Computed properties of TaTiS3Te (P3m1)

This crystal was derived from TaMoS3Te (P3m1; itself made from MoS2 by substitution) by replacing Mo by Ti.

How was it computed?
VASP relaxed the cell in PBE+D3(BJ), with PBE PAW potentials (S, Ti_sv, Te, Ta_pv), a 450 eV cutoff, Gaussian smearing of 0.1 eV. That geometry also served for r2SCAN (GPAW).

Computing times, on virtual CPUs of a shared server
Method | k-points | One run
PBE+D3(BJ) (VASP) | 13×13×3 | not given
r2SCAN (GPAW) | 13×13×3 | 4.2 min on 2 CPUs
One run is the wall time to compute the 6-atom cell from scratch, at fixed geometry with those k-points, plus any analysis of its bands, orbitals and charges, which differs between methods.

The density of states is a broadened average over interpolated bands, and can be 20% or more from the value at the Fermi level itself. The formation energy's elemental references include the S8 molecule.

Where are the atoms?
Trigonal, P3m1 (No. 156), with a = 3.389 Å, c = 12.152 Å
S 1c (2/3, 1/3, 0.3802), 1b (1/3, 2/3, 0.6059), 1c (2/3, 1/3, 0.1368)
Ti 1b (1/3, 2/3, 0.2602)
Te 1b (1/3, 2/3, 0.8908)
Ta 1c (2/3, 1/3, 0.7261)

What does the calculation predict?
Property | Method and value
Formation energy (eV/atom) | PBE+D3(BJ) gives −0.983
Volume per atom (Å³) | PBE+D3(BJ) gives 20.14
Density of states at E_F (states/eV per atom) | PBE+D3(BJ) gives 0.80, r2SCAN gives 0.67

It has no band gap in PBE+D3(BJ), and the states at the Fermi level are mainly Ta d and Ti d. Local-orbital optB88-vdW in the program CP2K disagrees on the volume per atom, giving 21.56 Å³.